Relaxed structures: TiHf2NbO8

One point defect at a time was put into TiHf2NbO8: O vacancy (site 5 of 8); O vacancy (site 6 of 8). The perfect cell has 24 atoms. Its lattice was held, and the atoms relaxed.

TiHf2NbO8 (Pmm2), relaxed in r2SCAN:
{"group": "Pmm2", "cell": {"a": 3.902, "b": 4.002, "c": 9.922}, "sites": [["Hf", "1a", 0, 0, 0.2477], ["Hf", "1b", 0, 0.5, 0.5119], ["Nb", "1c", 0.5, 0, 0.9761], ["O", "1a", 0, 0, 0.0223], ["O", "1a", 0, 0, 0.4581], ["O", "1b", 0, 0.5, 0.2962], ["O", "1b", 0, 0.5, 0.7293], ["O", "1c", 0.5, 0, 0.1907], ["O", "1c", 0.5, 0, 0.7767], ["O", "1d", 0.5, 0.5, 0.5611], ["O", "1d", 0.5, 0.5, 0.9671], ["Ti", "1d", 0.5, 0.5, 0.7628]]}

A neutral O vacancy (site 5 of 8) in TiHf2NbO8 (Pmm2), 24-atom cell, relaxed in r2SCAN:
23
Lattice="-4.0018 3.9023 0 4.0018 3.9023 0 0 -3.9023 -9.9221" pbc="T T T"
Nb 0 -0.026 -9.677
Nb 0 3.929 -9.677
O -2.001 0 -9.605
O 2.001 0 -9.605
O 0 0.131 -7.707
O 0 3.771 -7.707
Ti -2.001 0 -7.566
Ti 2.001 0 -7.566
O -2.091 1.951 -7.234
O 2.091 1.951 -7.234
O -2.001 0 -5.563
O 2.001 0 -5.563
Hf -2.003 1.951 -5.081
Hf 2.003 1.951 -5.081
O 0 1.951 -4.55
O 0 5.853 -4.542
O -1.995 1.951 -2.938
O 1.995 1.951 -2.938
Hf 0 1.951 -2.452
Hf 0 5.853 -2.463
O 0 -0.026 -1.876
O 0 3.928 -1.876
O 0 1.951 -0.273

A neutral O vacancy (site 5 of 8) in TiHf2NbO8 (Pmm2), 24-atom cell, relaxed in PBEsol:
23
Lattice="-3.9901 3.8937 0 3.9901 3.8937 0 0 -3.8937 -9.8784" pbc="T T T"
O -1.995 0 -9.572
Nb 0 -0.032 -9.628
O 1.995 0 -9.572
Nb 0 3.926 -9.628
O 0 0.137 -7.664
O 0 3.757 -7.664
Ti -1.995 0 -7.539
Ti 1.995 0 -7.539
O -2.087 1.947 -7.211
O 2.087 1.947 -7.211
O -1.995 0 -5.543
O 1.995 0 -5.543
Hf -1.997 1.947 -5.062
Hf 1.997 1.947 -5.062
O 0 1.947 -4.53
O 0 5.841 -4.523
O -1.99 1.947 -2.924
O 1.99 1.947 -2.924
Hf 0 1.947 -2.438
Hf 0 5.841 -2.448
O 0 -0.025 -1.863
O 0 3.919 -1.863
O 0 1.947 -0.259

A neutral O vacancy (site 6 of 8) in TiHf2NbO8 (Pmm2), 24-atom cell, relaxed in r2SCAN:
23
Lattice="-4.0018 3.9023 0 4.0018 3.9023 0 0 -3.9023 -9.9221" pbc="T T T"
Nb 0 0 -9.681
Nb 0 3.902 -9.681
O -2.001 -0.02 -9.603
O 2.001 0.02 -9.603
O 0 0 -7.703
O 0 3.902 -7.703
Ti -2.001 -0.004 -7.571
Ti 2.001 0.004 -7.571
O -2.001 1.951 -7.232
O 2.001 1.951 -7.243
O -2.001 0.004 -5.563
O 2.001 -0.004 -5.563
Hf -2.001 1.951 -5.072
Hf 2.001 1.951 -5.079
O 0.026 1.951 -4.521
O -0.026 5.853 -4.521
O -2.001 1.951 -2.947
Hf -0.007 1.951 -2.454
Hf 0.007 5.853 -2.454
O 0 0 -1.91
O 0 3.902 -1.91
O 0.032 1.951 -0.233
O -0.032 5.853 -0.233

A neutral O vacancy (site 6 of 8) in TiHf2NbO8 (Pmm2), 24-atom cell, relaxed in PBEsol:
23
Lattice="-3.9901 3.8937 0 3.9901 3.8937 0 0 -3.8937 -9.8784" pbc="T T T"
O -1.995 -0.017 -9.577
Nb 0 0 -9.624
O 1.995 0.017 -9.577
Nb 0 3.894 -9.624
Ti -1.995 0.002 -7.558
O 0 0 -7.649
Ti 1.995 -0.002 -7.558
O 0 3.894 -7.649
O -1.995 1.947 -7.208
O 1.995 1.947 -7.213
O -1.995 0.007 -5.54
O 1.995 -0.007 -5.54
Hf -1.995 1.947 -5.058
Hf 1.995 1.947 -5.087
O 0.031 1.947 -4.494
O -0.031 5.841 -4.494
O -1.995 1.947 -2.926
Hf -0.023 1.947 -2.431
Hf 0.023 5.841 -2.431
O 0 0 -1.901
O 0 3.894 -1.901
O 0.028 1.947 -0.225
O -0.028 5.841 -0.225
